Relaxed structures: Rh7Co

In Rh7Co, every Rh atom was replaced by Cu, Ru or Au. Each began in the structure of Rh7Co, and the atoms and the lattice relaxed within its symmetry.

Rh7Co (Fm-3m), spin-polarized, not the ground state, relaxed in SCAN+rVV10 (VASP):
{"group": "Fm-3m", "cell": {"a": 7.516}, "sites": [["Co", "4a", 0, 0, 0], ["Rh", "4b", 0, 0, 0.5], ["Rh", "24d", 0, 0.25, 0.25]]}

Cu7Co (Fm-3m), spin-polarized, not the ground state, relaxed in r2SCAN (our DFT code):
{"group": "Fm-3m", "cell": {"a": 7.168}, "sites": [["Co", "4a", 0, 0, 0], ["Cu", "4b", 0, 0, 0.5], ["Cu", "24d", 0, 0.25, 0.25]]}

Cu7Co (Fm-3m), spin-polarized, not the ground state, relaxed in HISS (our DFT code):
{"group": "Fm-3m", "cell": {"a": 7.288}, "sites": [["Co", "4a", 0, 0, 0], ["Cu", "4b", 0, 0, 0.5], ["Cu", "24d", 0, 0.25, 0.25]]}

Cu7Co (Fm-3m), spin-polarized, not the ground state, relaxed in HSE06 (our DFT code):
{"group": "Fm-3m", "cell": {"a": 7.29}, "sites": [["Co", "4a", 0, 0, 0], ["Cu", "4b", 0, 0, 0.5], ["Cu", "24d", 0, 0.25, 0.25]]}

Au7Co (Fm-3m), spin-polarized, not the ground state, relaxed in optB86b-vdW (VASP):
{"group": "Fm-3m", "cell": {"a": 8.145}, "sites": [["Au", "4b", 0, 0, 0.5], ["Au", "24d", 0, 0.25, 0.25], ["Co", "4a", 0, 0, 0]]}

Au7Co (Fm-3m), spin-polarized, not the ground state, relaxed in SCAN+rVV10 (VASP):
{"group": "Fm-3m", "cell": {"a": 8.074}, "sites": [["Au", "4b", 0, 0, 0.5], ["Au", "24d", 0, 0.25, 0.25], ["Co", "4a", 0, 0, 0]]}

Au7Co (Fm-3m), spin-polarized, not the ground state, relaxed in HISS (our DFT code):
{"group": "Fm-3m", "cell": {"a": 8.175}, "sites": [["Au", "4b", 0, 0, 0.5], ["Au", "24d", 0, 0.25, 0.25], ["Co", "4a", 0, 0, 0]]}

Cu7Co (Fm-3m), held on the lattice of Rh7Co, spin-polarized, relaxed in r2SCAN (our DFT code):
{"group": "Fm-3m", "cell": {"a": 7.56}, "sites": [["Co", "4a", 0, 0, 0], ["Cu", "4b", 0, 0, 0.5], ["Cu", "24d", 0, 0.25, 0.25]]}

Cu7Co (Fm-3m), held on the lattice of Rh7Co, spin-polarized, relaxed in PBEsol (our DFT code):
{"group": "Fm-3m", "cell": {"a": 7.509}, "sites": [["Co", "4a", 0, 0, 0], ["Cu", "4b", 0, 0, 0.5], ["Cu", "24d", 0, 0.25, 0.25]]}

Cu7Co (Fm-3m), held on the lattice of Rh7Co, spin-polarized, relaxed in HISS (our DFT code):
{"group": "Fm-3m", "cell": {"a": 7.537}, "sites": [["Co", "4a", 0, 0, 0], ["Cu", "4b", 0, 0, 0.5], ["Cu", "24d", 0, 0.25, 0.25]]}

Cu7Co (Fm-3m), held on the lattice of Rh7Co, spin-polarized, relaxed in HSE06 (our DFT code):
{"group": "Fm-3m", "cell": {"a": 7.552}, "sites": [["Co", "4a", 0, 0, 0], ["Cu", "4b", 0, 0, 0.5], ["Cu", "24d", 0, 0.25, 0.25]]}
